Relaxed structures: Ru3Co2Al5

Hydrostatic pressure was applied to Ru3Co2Al5. The atoms and the lattice relaxed at each pressure.

Ru3Co2Al5 (R-3m), relaxed in LDA (GPAW):
{"group": "R-3m", "cell": {"a": 4.102, "c": 25.146}, "sites": [["Al", "3a", 0, 0, 0], ["Al", "6c", 0, 0, 0.1998], ["Al", "6c", 0, 0, 0.4009], ["Co", "6c", 0, 0, 0.1009], ["Ru", "3b", 0, 0, 0.5], ["Ru", "6c", 0, 0, 0.2987]]}

Ru3Co2Al5 (R-3m), relaxed in OFR2 (VASP):
{"group": "R-3m", "cell": {"a": 4.129, "c": 25.316}, "sites": [["Al", "3a", 0, 0, 0], ["Al", "6c", 0, 0, 0.1999], ["Al", "6c", 0, 0, 0.4009], ["Co", "6c", 0, 0, 0.101], ["Ru", "3b", 0, 0, 0.5], ["Ru", "6c", 0, 0, 0.2985]]}

Ru3Co2Al5 (R-3m), relaxed in LAK (VASP):
{"group": "R-3m", "cell": {"a": 4.171, "c": 25.584}, "sites": [["Al", "3a", 0, 0, 0], ["Al", "6c", 0, 0, 0.1998], ["Al", "6c", 0, 0, 0.4006], ["Co", "6c", 0, 0, 0.1011], ["Ru", "3b", 0, 0, 0.5], ["Ru", "6c", 0, 0, 0.2981]]}

Ru3Co2Al5 (R-3m), at 3 GPa, relaxed in r2SCAN (VASP):
{"group": "R-3m", "cell": {"a": 4.118, "c": 25.251}, "sites": [["Al", "3a", 0, 0, 0], ["Al", "6c", 0, 0, 0.1998], ["Al", "6c", 0, 0, 0.4008], ["Co", "6c", 0, 0, 0.1009], ["Ru", "3b", 0, 0, 0.5], ["Ru", "6c", 0, 0, 0.2984]]}

Ru3Co2Al5 (R-3m), at 3 GPa, relaxed in PBEsol (VASP):
{"group": "R-3m", "cell": {"a": 4.112, "c": 25.209}, "sites": [["Al", "3a", 0, 0, 0], ["Al", "6c", 0, 0, 0.1999], ["Al", "6c", 0, 0, 0.4009], ["Co", "6c", 0, 0, 0.1009], ["Ru", "3b", 0, 0, 0.5], ["Ru", "6c", 0, 0, 0.2987]]}

Ru3Co2Al5 (R-3m), at 3 GPa, relaxed in OFR2 (VASP):
{"group": "R-3m", "cell": {"a": 4.11, "c": 25.198}, "sites": [["Al", "3a", 0, 0, 0], ["Al", "6c", 0, 0, 0.1998], ["Al", "6c", 0, 0, 0.4009], ["Co", "6c", 0, 0, 0.1009], ["Ru", "3b", 0, 0, 0.5], ["Ru", "6c", 0, 0, 0.2985]]}

Ru3Co2Al5 (R-3m), at 3 GPa, relaxed in LAK (VASP):
{"group": "R-3m", "cell": {"a": 4.15, "c": 25.46}, "sites": [["Al", "3a", 0, 0, 0], ["Al", "6c", 0, 0, 0.1998], ["Al", "6c", 0, 0, 0.4007], ["Co", "6c", 0, 0, 0.1011], ["Ru", "3b", 0, 0, 0.5], ["Ru", "6c", 0, 0, 0.2981]]}

Ru3Co2Al5 (R-3m), at 6 GPa, relaxed in r2SCAN (VASP):
{"group": "R-3m", "cell": {"a": 4.1, "c": 25.141}, "sites": [["Al", "3a", 0, 0, 0], ["Al", "6c", 0, 0, 0.1998], ["Al", "6c", 0, 0, 0.4008], ["Co", "6c", 0, 0, 0.1009], ["Ru", "3b", 0, 0, 0.5], ["Ru", "6c", 0, 0, 0.2984]]}

Ru3Co2Al5 (R-3m), at 6 GPa, relaxed in PBEsol (VASP):
{"group": "R-3m", "cell": {"a": 4.094, "c": 25.099}, "sites": [["Al", "3a", 0, 0, 0], ["Al", "6c", 0, 0, 0.1998], ["Al", "6c", 0, 0, 0.4009], ["Co", "6c", 0, 0, 0.1009], ["Ru", "3b", 0, 0, 0.5], ["Ru", "6c", 0, 0, 0.2987]]}

Ru3Co2Al5 (R-3m), at 6 GPa, relaxed in OFR2 (VASP):
{"group": "R-3m", "cell": {"a": 4.092, "c": 25.089}, "sites": [["Al", "3a", 0, 0, 0], ["Al", "6c", 0, 0, 0.1998], ["Al", "6c", 0, 0, 0.4009], ["Co", "6c", 0, 0, 0.1009], ["Ru", "3b", 0, 0, 0.5], ["Ru", "6c", 0, 0, 0.2985]]}

Ru3Co2Al5 (R-3m), at 6 GPa, relaxed in LAK (VASP):
{"group": "R-3m", "cell": {"a": 4.131, "c": 25.342}, "sites": [["Al", "3a", 0, 0, 0], ["Al", "6c", 0, 0, 0.1998], ["Al", "6c", 0, 0, 0.4007], ["Co", "6c", 0, 0, 0.101], ["Ru", "3b", 0, 0, 0.5], ["Ru", "6c", 0, 0, 0.2981]]}

Ru3Co2Al5 (R-3m), at 12 GPa, relaxed in r2SCAN (VASP):
{"group": "R-3m", "cell": {"a": 4.067, "c": 24.94}, "sites": [["Al", "3a", 0, 0, 0], ["Al", "6c", 0, 0, 0.1997], ["Al", "6c", 0, 0, 0.4009], ["Co", "6c", 0, 0, 0.1009], ["Ru", "3b", 0, 0, 0.5], ["Ru", "6c", 0, 0, 0.2983]]}

Ru3Co2Al5 (R-3m), at 12 GPa, relaxed in PBEsol (VASP):
{"group": "R-3m", "cell": {"a": 4.061, "c": 24.896}, "sites": [["Al", "3a", 0, 0, 0], ["Al", "6c", 0, 0, 0.1998], ["Al", "6c", 0, 0, 0.401], ["Co", "6c", 0, 0, 0.1009], ["Ru", "3b", 0, 0, 0.5], ["Ru", "6c", 0, 0, 0.2987]]}

Ru3Co2Al5 (R-3m), at 12 GPa, relaxed in LDA (GPAW):
{"group": "R-3m", "cell": {"a": 4.036, "c": 24.74}, "sites": [["Al", "3a", 0, 0, 0], ["Al", "6c", 0, 0, 0.1998], ["Al", "6c", 0, 0, 0.401], ["Co", "6c", 0, 0, 0.1008], ["Ru", "3b", 0, 0, 0.5], ["Ru", "6c", 0, 0, 0.2987]]}

Ru3Co2Al5 (R-3m), at 12 GPa, relaxed in OFR2 (VASP):
{"group": "R-3m", "cell": {"a": 4.059, "c": 24.89}, "sites": [["Al", "3a", 0, 0, 0], ["Al", "6c", 0, 0, 0.1998], ["Al", "6c", 0, 0, 0.401], ["Co", "6c", 0, 0, 0.1009], ["Ru", "3b", 0, 0, 0.5], ["Ru", "6c", 0, 0, 0.2985]]}

Ru3Co2Al5 (R-3m), at 12 GPa, relaxed in LAK (VASP):
{"group": "R-3m", "cell": {"a": 4.097, "c": 25.124}, "sites": [["Al", "3a", 0, 0, 0], ["Al", "6c", 0, 0, 0.1997], ["Al", "6c", 0, 0, 0.4007], ["Co", "6c", 0, 0, 0.101], ["Ru", "3b", 0, 0, 0.5], ["Ru", "6c", 0, 0, 0.2981]]}
